Relaxed structures: Ag3AsSe4

In Ag3AsSe4, one Ag atom in 12 (site 1 of 2) was replaced by Cd or Hg. All runs used one cell of 32 atoms, in which the atoms and the lattice relaxed.

Ag3AsSe4 (I-42m), relaxed in r2SCAN (VASP):
{"group": "I-42m", "cell": {"a": 6.009, "c": 11.568}, "sites": [["Ag", "2b", 0, 0, 0.5], ["Ag", "4d", 0, 0.5, 0.25], ["As", "2a", 0, 0, 0], ["Se", "8i", 0.2279, 0.2279, 0.1184]]}

Ag3AsSe4 (I-42m), relaxed in PBEsol (VASP):
{"group": "I-42m", "cell": {"a": 5.926, "c": 11.514}, "sites": [["Ag", "2b", 0, 0, 0.5], ["Ag", "4d", 0, 0.5, 0.25], ["As", "2a", 0, 0, 0], ["Se", "8i", 0.2334, 0.2334, 0.1203]]}

Cd substituting for Ag (site 1 of 2) in Ag3AsSe4 (I-42m), 1 in 12, relaxed in r2SCAN (VASP):
{"group": "I-4", "cell": {"a": 8.53, "c": 23.167}, "sites": [["Ag", "2a", 0, 0, 0], ["Ag", "2b", 0, 0, 0.5], ["Ag", "2c", 0, 0.5, 0.25], ["Ag", "4e", 0, 0, 0.2535], ["Ag", "4f", 0, 0.5, 0.0035], ["Ag", "8g", 0.2451, 0.754, 0.3765], ["As", "8g", 0.2472, 0.751, 0.6246], ["Cd", "2d", 0, 0.5, 0.75], ["Se", "8g", 0.0131, 0.2446, 0.8161], ["Se", "8g", 0.0191, 0.2523, 0.3161], ["Se", "8g", 0.0208, 0.7475, 0.5638], ["Se", "8g", 0.022, 0.7532, 0.0667]]}

Cd substituting for Ag (site 1 of 2) in Ag3AsSe4 (I-42m), 1 in 12, relaxed in PBEsol (VASP):
{"group": "I-4", "cell": {"a": 8.422, "c": 23.027}, "sites": [["Ag", "2a", 0, 0, 0], ["Ag", "2b", 0, 0, 0.5], ["Ag", "2c", 0, 0.5, 0.25], ["Ag", "4e", 0, 0, 0.2542], ["Ag", "4f", 0, 0.5, 0.003], ["Ag", "8g", 0.2461, 0.2466, 0.6234], ["As", "8g", 0.2474, 0.7512, 0.6246], ["Cd", "2d", 0, 0.5, 0.75], ["Se", "8g", 0.009, 0.2422, 0.8155], ["Se", "8g", 0.0135, 0.2531, 0.3155], ["Se", "8g", 0.0156, 0.7477, 0.5628], ["Se", "8g", 0.0167, 0.7528, 0.0655]]}

Hg substituting for Ag (site 1 of 2) in Ag3AsSe4 (I-42m), 1 in 12, relaxed in r2SCAN (VASP):
{"group": "I-4", "cell": {"a": 8.529, "c": 23.213}, "sites": [["Ag", "2a", 0, 0, 0], ["Ag", "2b", 0, 0, 0.5], ["Ag", "2c", 0, 0.5, 0.25], ["Ag", "4e", 0, 0, 0.2533], ["Ag", "4f", 0, 0.5, 0.003], ["Ag", "8g", 0.2438, 0.754, 0.3768], ["As", "8g", 0.2477, 0.7511, 0.6245], ["Hg", "2d", 0, 0.5, 0.75], ["Se", "8g", 0.0123, 0.2432, 0.8168], ["Se", "8g", 0.0194, 0.2522, 0.316], ["Se", "8g", 0.0209, 0.7477, 0.5639], ["Se", "8g", 0.0215, 0.7528, 0.0664]]}

Hg substituting for Ag (site 1 of 2) in Ag3AsSe4 (I-42m), 1 in 12, relaxed in PBEsol (VASP):
{"group": "I-4", "cell": {"a": 8.422, "c": 23.06}, "sites": [["Ag", "2a", 0, 0, 0], ["Ag", "2b", 0, 0, 0.5], ["Ag", "2c", 0, 0.5, 0.25], ["Ag", "4e", 0, 0, 0.2539], ["Ag", "4f", 0, 0.5, 0.0026], ["Ag", "8g", 0.2451, 0.7532, 0.3769], ["As", "8g", 0.2476, 0.7511, 0.6244], ["Hg", "2d", 0, 0.5, 0.75], ["Se", "8g", 0.0081, 0.2411, 0.8161], ["Se", "8g", 0.0141, 0.2529, 0.3153], ["Se", "8g", 0.0154, 0.748, 0.5629], ["Se", "8g", 0.0168, 0.7523, 0.0652]]}
